Trigonal Ca4CdSnPb from first principles

Ca4CdSnPb was derived from Ca4ZnSn2 (R-3m) by replacing Zn by Cd, then making a 2 + 2 superlattice of Sn and Pb (0001) planes (on the ordered crystal's own axes).

r2SCAN: meta-GGA DFT (VASP), gave the structure
PBEsol: plane-wave DFT (VASP), relaxed for itself
MACE-MPA-0: machine-learned potential, relaxed for itself

Computing times, on virtual CPUs of a shared AMD EPYC server
Method | k-points | One run
r2SCAN (VASP) | 7×7×7 | 4.7 min on 16 CPUs
PBEsol (VASP) | 7×7×7 | 2.9 min on 16 CPUs
r2SCAN+rVV10 (VASP) | 7×7×7 | 20 min on 8 CPUs
OFR2 (VASP) | 7×7×7 | 9.1 min on 16 CPUs
MACE-MPA-0 | n/a | under 1 s on 1 CPU
One run is the wall time to compute the 14-atom cell from scratch, at fixed geometry with those k-points, plus any analysis of its bands, orbitals and charges, which differs between methods.

The density of states is a broadened average over interpolated bands, and can be 20% or more from the value at the Fermi level itself.

data_Ca4CdSnPb
_symmetry_space_group_name_H-M 'R-3m'
_symmetry_Int_Tables_number 166
_cell_length_a 5.406
_cell_length_b 5.406
_cell_length_c 52.829
_cell_angle_alpha 90
_cell_angle_beta 90
_cell_angle_gamma 120
loop_
_atom_site_label
_atom_site_fract_x
_atom_site_fract_y
_atom_site_fract_z
Ca1 0 0 0.0621
Ca2 0 0 0.4371
Ca3 0 0 0.3123
Ca4 0 0 0.1877
Cd1 0 0 0
Cd2 0 0 0.5
Pb1 0 0 0.1239
Sn1 0 0 0.3755

Property | r2SCAN | PBEsol | MACE-MPA-0
Formation energy (eV/atom) | −0.645 | −0.566 | −0.529
Volume per atom (Å³) | 31.83 | 30.74 | 31.92
Bulk modulus (GPa) | n/a | n/a | 31
Density of states within 0.4 eV of E_F (states/eV per atom) | 0.23 | 0.28 | n/a

It has no band gap in r2SCAN.

At 0 K, MACE-MPA-0 finds no imaginary vibration in a supercell of 56 atoms.